SrNiSe2O6 (C2/c)

The starting structure is that of BaPdSe2O6 (C2/c), with Pd replaced by Ni, and Ba replaced by Sr.

VASP relaxed the atoms and the lattice in PBE+U, with PBE PAW potentials (O, Ni_pv, Se, Sr_sv), a 520 eV cutoff, Gaussian smearing of 0.05 eV, U = 6.2 eV on Ni d and 5×5×2 k-points along the computed cell's own vectors. r2SCAN was run once at that geometry, with no U, from the same starting spins. The spins are collinear and spin–orbit coupling is left out, so no moment has an orbital part. An atom's moment is the part within a sphere round it, so the atoms' moments needn't add up to the cell's. In a test, such moments on V to Ni lay typically 0.2 to 0.4 μB from measured ordered moments. In a test, a search of spin orders like the one below ended with antiparallel spins for three in four known antiferromagnets, and with parallel ones for seven in eight ferromagnets.

Computing times, on virtual CPUs of a shared Intel Xeon server
Method | k-points | Work | Runs | Total CPU time
PBE+U (VASP) | 5×5×2 | 1 cell of 20 atoms, relaxed | 5 | 4.6 h
r2SCAN (VASP) | 5×5×2 | 1 cell of 20 atoms, fixed geometry | 1 | 44 min
A total includes any relaxation, mostly from another method's geometry, and further runs for band edges, spin states, other properties or references, whose cells and meshes can differ.

The PBE+U formation energy is against the pure elements, each relaxed by the same method but with no U on Ni. It includes the fitted corrections of Wang et al. (2021) that the Materials Project uses: −0.687 eV for each O and −2.541 eV for each Ni. In a test on known compounds, such values lay typically 0.05 eV per atom from measured enthalpies, and over 0.18 in one case of ten. It doesn't show whether the crystal is stable against other compounds.

The crystal is monoclinic (C2/c). Its 20-atom cell in JSON:
{"lattice_angstrom": [[3.9612, -2.6358, 0.1681], [3.9612, 2.6358, 0.1681], [0.2262, 0.0, 15.1881]], "species": ["O", "O", "O", "O", "O", "O", "O", "O", "O", "O", "O", "O", "Ni", "Ni", "Se", "Se", "Se", "Se", "Sr", "Sr"], "fractional": [[0.1432, 0.258, 0.2001], [0.742, 0.8568, 0.2999], [0.8568, 0.742, 0.7999], [0.258, 0.1432, 0.7001], [0.7833, 0.1898, 0.0832], [0.8102, 0.2167, 0.4168], [0.2167, 0.8102, 0.9168], [0.1898, 0.7833, 0.5832], [0.3556, 0.7614, 0.1048], [0.2386, 0.6444, 0.3952], [0.6444, 0.2386, 0.8952], [0.7614, 0.3556, 0.6048], [0.5, 0.5, 0.0], [0.5, 0.5, 0.5], [0.1585, 0.1527, 0.0945], [0.8473, 0.8415, 0.4055], [0.8415, 0.8473, 0.9055], [0.1527, 0.1585, 0.5945], [0.5591, 0.4409, 0.25], [0.4409, 0.5591, 0.75]]}

Spin moments in μB, in the same order of atoms:
PBE+U: 0.01 0.01 0.01 0.01 0.03 0.03 0.03 0.03 0.03 0.03 0.03 0.03 1.77 1.77 0.01 0.01 0.01 0.01 0.00 0.00
r2SCAN: 0.02 0.02 0.02 0.02 0.06 0.06 0.06 0.06 0.06 0.06 0.06 0.06 1.65 1.65 0.02 0.02 0.02 0.02 0.00 0.00

Net spin moment of the 20-atom cell: PBE+U gives 4.00 μB, r2SCAN gives 4.00 μB
Formation energy: PBE+U gives −1.764 eV/atom
Volume: PBE+U gives 15.85 Å³ per atom

In PBE+U the state given has parallel spins, and a gap at the computed k-points. Its spins started with sizes of 3 μB on Ni. The crystal was first relaxed from a start with parallel spins, and one other pattern of signs was then tried at that geometry. The first state is the one given. The other had antiparallel spins that cancel, and lay within 1 meV per atom of Ni of it, above or below. So small a difference leaves the true order open. The relaxation kept the symmetry of the atoms and their starting spins. Any distortions of under 0.02 Å were then averaged out.